Relaxed structures: BaLaMn2O6

In BaLaMn2O6, the spins of the Mn atoms were started parallel, alternating in sign from one plane of Mn to the next, or absent. The atoms, the lattice and the sizes of the moments relaxed in each state.

BaLaMn2O6 (P4/mmm), spins ferromagnetic, relaxed in PBE (GPAW):
{"group": "P4/mmm", "cell": {"a": 3.942, "c": 7.868}, "sites": [["Ba", "1a", 0, 0, 0], ["La", "1b", 0, 0, 0.5], ["Mn", "2h", 0.5, 0.5, 0.2524], ["O", "1c", 0.5, 0.5, 0], ["O", "1d", 0.5, 0.5, 0.5], ["O", "4i", 0, 0.5, 0.27]]}

BaLaMn2O6 (P4/mmm), spins alternating (001) planes, relaxed in PBE (GPAW):
{"group": "P4/mmm", "cell": {"a": 3.973, "c": 7.719}, "sites": [["Ba", "1a", 0, 0, 0], ["La", "1b", 0, 0, 0.5], ["Mn", "2h", 0.5, 0.5, 0.252], ["O", "1c", 0.5, 0.5, 0], ["O", "1d", 0.5, 0.5, 0.5], ["O", "4i", 0, 0.5, 0.2694]]}

BaLaMn2O6 (P4/mmm), no spin, relaxed in PBE (GPAW):
{"group": "P4/mmm", "cell": {"a": 3.938, "c": 7.518}, "sites": [["Ba", "1a", 0, 0, 0], ["La", "1b", 0, 0, 0.5], ["Mn", "2h", 0.5, 0.5, 0.2483], ["O", "1c", 0.5, 0.5, 0], ["O", "1d", 0.5, 0.5, 0.5], ["O", "4i", 0, 0.5, 0.2691]]}
